Trigonal CoRh3P4S4 from first principles

This crystal was built from RhAsS (P213) by replacing 25% of the Rh by Co in an ordered pattern, then replacing As by P.

HSE06: hybrid DFT (VASP), gave the structure
G0W0@r2SCAN: many-body GW (VASP), at the HSE06 geometry
r2SCAN: meta-GGA DFT (VASP), relaxed for itself

Computing times, on virtual CPUs of a shared Intel Xeon server
Method | k-points | One run
HSE06 (VASP) | 3×3×3 | not given
r2SCAN (VASP) | 5×5×5 | not given
rSCAN (VASP) | 5×5×5 | not given
TASK (VASP) | 5×5×5 | not given
LC-ωPBE (VASP) | 3×3×3 | not given
G0W0@r2SCAN (VASP) | 3×3×3 | not given
evGW@r2SCAN (VASP) | 2×2×2 | not given
PBEsol+DMFT (w2dynamics) | 6×6×6 | 9.2 min on 8 CPUs
One run is the wall time to compute the 12-atom cell from scratch, at fixed geometry with those k-points, plus any analysis of its bands, orbitals and charges, which differs between methods. Semilocal runs correct the energies, forces and stresses of HSE06 (VASP) for a coarse k-mesh, and a single run's time leaves them out. DMFT's k-points and times are for primitive cells, which can have fewer atoms, and one run covers its bands and all the iterations of its loop.

The G0W0@r2SCAN k-mesh misses a band edge, which was reached by a step of 0.57 eV along the r2SCAN bands. The properties listed below are for a state with no moment on Co. The formation energy's elemental references include orthorhombic P and the S8 molecule. The HSE06 k-mesh is coarse, which can put its gap about 0.05 eV off.

Band gap (eV): HSE06 gives 2.15, G0W0@r2SCAN gives 1.83, r2SCAN gives 1.39
Formation energy (eV/atom): HSE06 gives −0.857, r2SCAN gives −0.783
Volume per atom (Å³): HSE06 gives 14.40, r2SCAN gives 14.66
Harmonic-mean electron mass (m_e): r2SCAN gives 0.645
Harmonic-mean hole mass (m_e): HSE06 gives 0.40, r2SCAN gives 0.47

In HSE06 the gap is indirect. evGW@r2SCAN tends to overestimate gaps. The self-consistent evGW@r2SCAN in the program VASP gives a band gap of 2.06 eV. LC-ωPBE typically makes a semiconductor's gap 4.5 eV too wide. The hybrid LC-ωPBE in the program VASP disagrees on the band gap, giving 6.69 eV. Dynamical mean-field theory (PBEsol+DMFT in w2dynamics; U = 7.3 eV and J = 0.88 eV on Co d; U = 4.5 eV and J = 0.67 eV on Rh d; a static U of 2 eV on P p and 3 eV on S p) describes the paramagnet at 600 K. Such results depend on U and J, and a gap is typically 0.6 eV off. The paramagnet is an insulator, whose states are 49% Co and Rh d just below the gap and 49% just above. It has a gap of about 1.3 eV and no large unscreened d moment.

At 0 K, the machine-learned potential PET-OMat-S finds no imaginary vibration at the zone centre.

Trigonal, R3 (No. 146, hexagonal axes), with a = 7.878 Å, c = 9.645 Å
S 3a (0, 0, 0.860), 9b (0.0997, 0.4128, 0.044)
P 3a (0, 0, 0.641), 9b (0.2360, 0.2560, 0.122)
Co 3a (0, 0, 0.246)
Rh 9b (0.0032, 0.5059, 0.252)

Co has 3 P at 2.28 and 3 S at 2.30 Å.